Relaxed structures: Mg2Zn4SSe5

One point defect at a time was put into Mg2Zn4SSe5: Mg vacancy (site 1 of 2); Zn-on-Mg antisite (site 1 of 2). The perfect cell has 48 atoms. Its lattice was held, and the atoms relaxed.

Mg2Zn4SSe5 (P3m1), relaxed in r2SCAN (our DFT code):
{"group": "P3m1", "cell": {"a": 4.028, "c": 19.921}, "sites": [["Mg", "1a", 0, 0, 0.8412], ["Mg", "1c", "2/3", "1/3", 0.6635], ["S", "1c", "2/3", "1/3", 0.1301], ["Se", "1a", 0, 0, 0.2874], ["Se", "1a", 0, 0, 0.6155], ["Se", "1a", 0, 0, 0.9707], ["Se", "1c", "2/3", "1/3", 0.4516], ["Se", "1c", "2/3", "1/3", 0.7925], ["Zn", "1a", 0, 0, 0.1638], ["Zn", "1a", 0, 0, 0.4925], ["Zn", "1c", "2/3", "1/3", 0.0128], ["Zn", "1c", "2/3", "1/3", 0.3283]]}

Mg2Zn4SSe5 (P3m1), relaxed in PBEsol (our DFT code):
{"group": "P3m1", "cell": {"a": 4.005, "c": 19.867}, "sites": [["Mg", "1b", "1/3", "2/3", 0.6633], ["Mg", "1c", "2/3", "1/3", 0.8423], ["S", "1b", "1/3", "2/3", 0.1307], ["Se", "1b", "1/3", "2/3", 0.4509], ["Se", "1b", "1/3", "2/3", 0.7923], ["Se", "1c", "2/3", "1/3", 0.2873], ["Se", "1c", "2/3", "1/3", 0.6141], ["Se", "1c", "2/3", "1/3", 0.9719], ["Zn", "1b", "1/3", "2/3", 0.0138], ["Zn", "1b", "1/3", "2/3", 0.3279], ["Zn", "1c", "2/3", "1/3", 0.164], ["Zn", "1c", "2/3", "1/3", 0.4915]]}

Mg2Zn4SSe5 (P3m1), relaxed in BEEF-vdW (VASP):
{"group": "P3m1", "cell": {"a": 4.096, "c": 20.221}, "sites": [["Mg", "1b", "1/3", "2/3", 0.6643], ["Mg", "1c", "2/3", "1/3", 0.84], ["S", "1b", "1/3", "2/3", 0.1289], ["Se", "1b", "1/3", "2/3", 0.4528], ["Se", "1b", "1/3", "2/3", 0.7926], ["Se", "1c", "2/3", "1/3", 0.2873], ["Se", "1c", "2/3", "1/3", 0.6178], ["Se", "1c", "2/3", "1/3", 0.9688], ["Zn", "1b", "1/3", "2/3", 0.0113], ["Zn", "1b", "1/3", "2/3", 0.3288], ["Zn", "1c", "2/3", "1/3", 0.1631], ["Zn", "1c", "2/3", "1/3", 0.4943]]}

Mg2Zn4SSe5 (P3m1), relaxed in r2SCAN+D3(BJ) (our DFT code):
{"group": "P3m1", "cell": {"a": 4.005, "c": 19.823}, "sites": [["Mg", "1a", 0, 0, 0.1586], ["Mg", "1c", "2/3", "1/3", 0.3363], ["S", "1c", "2/3", "1/3", 0.8698], ["Se", "1a", 0, 0, 0.0293], ["Se", "1a", 0, 0, 0.3846], ["Se", "1a", 0, 0, 0.7126], ["Se", "1c", "2/3", "1/3", 0.2076], ["Se", "1c", "2/3", "1/3", 0.5485], ["Zn", "1a", 0, 0, 0.5076], ["Zn", "1a", 0, 0, 0.8362], ["Zn", "1c", "2/3", "1/3", 0.6718], ["Zn", "1c", "2/3", "1/3", 0.9871]]}

A neutral Mg vacancy (site 1 of 2) in Mg2Zn4SSe5 (P3m1), 48-atom cell, relaxed in r2SCAN (our DFT code):
{"group": "P3m1", "cell": {"a": 8.057, "c": 19.921}, "sites": [["Mg", "1c", "2/3", "1/3", 0.8395], ["Mg", "3d", 0.0004, 0.5002, 0.6647], ["Mg", "3d", 0.16, 0.32, 0.8392], ["S", "1a", 0, 0, 0.1304], ["S", "3d", 0, 0.5, 0.1298], ["Se", "1a", 0, 0, 0.4514], ["Se", "1a", 0, 0, 0.7837], ["Se", "1c", "2/3", "1/3", 0.2875], ["Se", "1c", "2/3", "1/3", 0.6153], ["Se", "1c", "2/3", "1/3", 0.9702], ["Se", "3d", 0.0007, 0.5004, 0.4523], ["Se", "3d", 0.0025, 0.5012, 0.7932], ["Se", "3d", 0.1588, 0.3175, 0.6167], ["Se", "3d", 0.1663, 0.3327, 0.9704], ["Se", "3d", 0.1668, 0.3337, 0.2875], ["Zn", "1a", 0, 0, 0.0125], ["Zn", "1a", 0, 0, 0.3282], ["Zn", "1c", "2/3", "1/3", 0.1631], ["Zn", "1c", "2/3", "1/3", 0.4933], ["Zn", "3d", 0.0004, 0.5002, 0.0116], ["Zn", "3d", 0.1664, 0.3328, 0.4965], ["Zn", "3d", 0.1668, 0.3336, 0.1632], ["Zn", "3d", 0.5001, 0.0002, 0.3288]]}

A neutral Mg vacancy (site 1 of 2) in Mg2Zn4SSe5 (P3m1), 48-atom cell, relaxed in PBEsol (our DFT code):
{"group": "P3m1", "cell": {"a": 8.01, "c": 19.867}, "sites": [["Mg", "1c", "2/3", "1/3", 0.8392], ["Mg", "3d", 0.0044, 0.5022, 0.6629], ["Mg", "3d", 0.1588, 0.3176, 0.8396], ["S", "1a", 0, 0, 0.131], ["S", "3d", 0.5001, 0.0002, 0.1302], ["Se", "1a", 0, 0, 0.4505], ["Se", "1a", 0, 0, 0.7802], ["Se", "1c", "2/3", "1/3", 0.2879], ["Se", "1c", "2/3", "1/3", 0.6142], ["Se", "1c", "2/3", "1/3", 0.9705], ["Se", "3d", 0.0017, 0.5009, 0.4526], ["Se", "3d", 0.0037, 0.5019, 0.7921], ["Se", "3d", 0.1518, 0.3036, 0.6169], ["Se", "3d", 0.1663, 0.3325, 0.971], ["Se", "3d", 0.167, 0.334, 0.2875], ["Zn", "1a", 0, 0, 0.0135], ["Zn", "1a", 0, 0, 0.3278], ["Zn", "1c", "2/3", "1/3", 0.1637], ["Zn", "1c", "2/3", "1/3", 0.4926], ["Zn", "3d", 0, 0.5, 0.0124], ["Zn", "3d", 0.0001, 0.5, 0.3293], ["Zn", "3d", 0.1656, 0.3312, 0.4971], ["Zn", "3d", 0.1669, 0.3339, 0.1635]]}

A neutral Mg vacancy (site 1 of 2) in Mg2Zn4SSe5 (P3m1), 48-atom cell, relaxed in BEEF-vdW (VASP):
{"group": "P3m1", "cell": {"a": 8.193, "c": 20.221}, "sites": [["Mg", "1c", "2/3", "1/3", 0.8384], ["Mg", "3d", 0.0005, 0.5002, 0.6655], ["Mg", "3d", 0.1603, 0.3205, 0.8383], ["S", "1a", 0, 0, 0.1291], ["S", "3d", 0, 0.5, 0.1287], ["Se", "1a", 0, 0, 0.4524], ["Se", "1a", 0, 0, 0.7844], ["Se", "1c", "2/3", "1/3", 0.2872], ["Se", "1c", "2/3", "1/3", 0.6178], ["Se", "1c", "2/3", "1/3", 0.9684], ["Se", "3d", 0.0004, 0.5002, 0.4531], ["Se", "3d", 0.0024, 0.5012, 0.7935], ["Se", "3d", 0.1597, 0.3193, 0.6186], ["Se", "3d", 0.1664, 0.3328, 0.9686], ["Se", "3d", 0.1668, 0.3336, 0.2874], ["Zn", "1a", 0, 0, 0.011], ["Zn", "1a", 0, 0, 0.3289], ["Zn", "1c", "2/3", "1/3", 0.1625], ["Zn", "1c", "2/3", "1/3", 0.4952], ["Zn", "3d", 0.0002, 0.5001, 0.0105], ["Zn", "3d", 0.1667, 0.3334, 0.4979], ["Zn", "3d", 0.1667, 0.3335, 0.1626], ["Zn", "3d", 0.5001, 0.0002, 0.3291]]}

A neutral Mg vacancy (site 1 of 2) in Mg2Zn4SSe5 (P3m1), 48-atom cell, relaxed in r2SCAN+D3(BJ) (our DFT code):
{"group": "P3m1", "cell": {"a": 8.01, "c": 19.823}, "sites": [["Mg", "1c", "2/3", "1/3", 0.8394], ["Mg", "3d", 0.0016, 0.5008, 0.6645], ["Mg", "3d", 0.1595, 0.319, 0.8389], ["S", "1a", 0, 0, 0.1304], ["S", "3d", 0, 0.5, 0.1297], ["Se", "1a", 0, 0, 0.4512], ["Se", "1a", 0, 0, 0.7817], ["Se", "1c", "2/3", "1/3", 0.2876], ["Se", "1c", "2/3", "1/3", 0.6153], ["Se", "1c", "2/3", "1/3", 0.97], ["Se", "3d", 0.0013, 0.5007, 0.4527], ["Se", "3d", 0.0027, 0.5014, 0.793], ["Se", "3d", 0.1562, 0.3123, 0.6175], ["Se", "3d", 0.1662, 0.3325, 0.97], ["Se", "3d", 0.1669, 0.3338, 0.2875], ["Zn", "1a", 0, 0, 0.0124], ["Zn", "1a", 0, 0, 0.3281], ["Zn", "1c", "2/3", "1/3", 0.1631], ["Zn", "1c", "2/3", "1/3", 0.4934], ["Zn", "3d", 0.0004, 0.5002, 0.0114], ["Zn", "3d", 0.166, 0.3319, 0.4973], ["Zn", "3d", 0.1669, 0.3338, 0.1631], ["Zn", "3d", 0.5, 0, 0.3291]]}

A neutral Zn-on-Mg antisite (site 1 of 2) in Mg2Zn4SSe5 (P3m1), 48-atom cell, relaxed in r2SCAN (our DFT code):
{"group": "P3m1", "cell": {"a": 8.057, "c": 19.921}, "sites": [["Mg", "1c", "2/3", "1/3", 0.8414], ["Mg", "3d", 0.1651, 0.3302, 0.8396], ["Mg", "3d", 0.5007, 0.0013, 0.664], ["S", "1a", 0, 0, 0.13], ["S", "3d", 0.0002, 0.5001, 0.1297], ["Se", "1a", 0, 0, 0.4519], ["Se", "1a", 0, 0, 0.7867], ["Se", "1c", "2/3", "1/3", 0.2878], ["Se", "1c", "2/3", "1/3", 0.6153], ["Se", "1c", "2/3", "1/3", 0.9707], ["Se", "3d", 0.0011, 0.5005, 0.4526], ["Se", "3d", 0.1629, 0.3259, 0.6175], ["Se", "3d", 0.1663, 0.3325, 0.9696], ["Se", "3d", 0.1668, 0.3335, 0.2877], ["Se", "3d", 0.5002, 0.0003, 0.7927], ["Zn", "1a", 0, 0, 0.0127], ["Zn", "1a", 0, 0, 0.3284], ["Zn", "1a", 0, 0, 0.6617], ["Zn", "1c", "2/3", "1/3", 0.1638], ["Zn", "1c", "2/3", "1/3", 0.4924], ["Zn", "3d", 0.0003, 0.5001, 0.329], ["Zn", "3d", 0.0006, 0.5003, 0.0121], ["Zn", "3d", 0.1658, 0.3316, 0.494], ["Zn", "3d", 0.1668, 0.3336, 0.1638]]}

A neutral Zn-on-Mg antisite (site 1 of 2) in Mg2Zn4SSe5 (P3m1), 48-atom cell, relaxed in PBEsol (our DFT code):
{"group": "P3m1", "cell": {"a": 8.01, "c": 19.867}, "sites": [["Mg", "1c", "2/3", "1/3", 0.8425], ["Mg", "3d", 0.1646, 0.3293, 0.8404], ["Mg", "3d", 0.5007, 0.0014, 0.6639], ["S", "1a", 0, 0, 0.1307], ["S", "3d", 0.0002, 0.5001, 0.1303], ["Se", "1a", 0, 0, 0.4513], ["Se", "1a", 0, 0, 0.7854], ["Se", "1c", "2/3", "1/3", 0.2877], ["Se", "1c", "2/3", "1/3", 0.6139], ["Se", "1c", "2/3", "1/3", 0.972], ["Se", "3d", 0.0013, 0.5006, 0.452], ["Se", "3d", 0.1626, 0.3252, 0.6164], ["Se", "3d", 0.1662, 0.3324, 0.9707], ["Se", "3d", 0.1668, 0.3335, 0.2875], ["Se", "3d", 0.5001, 0.0003, 0.7926], ["Zn", "1a", 0, 0, 0.0137], ["Zn", "1a", 0, 0, 0.3281], ["Zn", "1a", 0, 0, 0.6609], ["Zn", "1c", "2/3", "1/3", 0.164], ["Zn", "1c", "2/3", "1/3", 0.4914], ["Zn", "3d", 0.0003, 0.5002, 0.3287], ["Zn", "3d", 0.0007, 0.5004, 0.013], ["Zn", "3d", 0.1658, 0.3315, 0.4933], ["Zn", "3d", 0.1668, 0.3337, 0.164]]}

A neutral Zn-on-Mg antisite (site 1 of 2) in Mg2Zn4SSe5 (P3m1), 48-atom cell, relaxed in BEEF-vdW (VASP):
{"group": "P3m1", "cell": {"a": 8.193, "c": 20.221}, "sites": [["Mg", "1c", "2/3", "1/3", 0.8402], ["Mg", "3d", 0.1656, 0.3312, 0.8388], ["Mg", "3d", 0.5007, 0.0013, 0.6649], ["S", "1a", 0, 0, 0.1288], ["S", "3d", 0.0002, 0.5001, 0.1286], ["Se", "1a", 0, 0, 0.4529], ["Se", "1a", 0, 0, 0.7884], ["Se", "1c", "2/3", "1/3", 0.2875], ["Se", "1c", "2/3", "1/3", 0.6176], ["Se", "1c", "2/3", "1/3", 0.9689], ["Se", "3d", 0.0008, 0.5004, 0.4534], ["Se", "3d", 0.1637, 0.3275, 0.6193], ["Se", "3d", 0.1663, 0.3327, 0.9681], ["Se", "3d", 0.1667, 0.3334, 0.2874], ["Se", "3d", 0.5001, 0.0003, 0.7929], ["Zn", "1a", 0, 0, 0.0113], ["Zn", "1a", 0, 0, 0.3288], ["Zn", "1a", 0, 0, 0.663], ["Zn", "1c", "2/3", "1/3", 0.1631], ["Zn", "1c", "2/3", "1/3", 0.4941], ["Zn", "3d", 0.0002, 0.5001, 0.3292], ["Zn", "3d", 0.0004, 0.5002, 0.0108], ["Zn", "3d", 0.166, 0.3319, 0.4954], ["Zn", "3d", 0.1668, 0.3335, 0.1631]]}

A neutral Zn-on-Mg antisite (site 1 of 2) in Mg2Zn4SSe5 (P3m1), 48-atom cell, relaxed in r2SCAN+D3(BJ) (our DFT code):
{"group": "P3m1", "cell": {"a": 8.01, "c": 19.823}, "sites": [["Mg", "1c", "2/3", "1/3", 0.8416], ["Mg", "3d", 0.1651, 0.3301, 0.8398], ["Mg", "3d", 0.5006, 0.0013, 0.6642], ["S", "1a", 0, 0, 0.1301], ["S", "3d", 0.0002, 0.5001, 0.1298], ["Se", "1a", 0, 0, 0.4518], ["Se", "1a", 0, 0, 0.7866], ["Se", "1c", "2/3", "1/3", 0.2878], ["Se", "1c", "2/3", "1/3", 0.6152], ["Se", "1c", "2/3", "1/3", 0.9707], ["Se", "3d", 0.0011, 0.5006, 0.4525], ["Se", "3d", 0.163, 0.3261, 0.6174], ["Se", "3d", 0.1662, 0.3325, 0.9696], ["Se", "3d", 0.1668, 0.3335, 0.2876], ["Se", "3d", 0.5001, 0.0003, 0.7926], ["Zn", "1a", 0, 0, 0.0128], ["Zn", "1a", 0, 0, 0.3284], ["Zn", "1a", 0, 0, 0.6618], ["Zn", "1c", "2/3", "1/3", 0.1638], ["Zn", "1c", "2/3", "1/3", 0.4923], ["Zn", "3d", 0.0003, 0.5001, 0.329], ["Zn", "3d", 0.0006, 0.5003, 0.0122], ["Zn", "3d", 0.1658, 0.3316, 0.494], ["Zn", "3d", 0.1668, 0.3336, 0.1638]]}
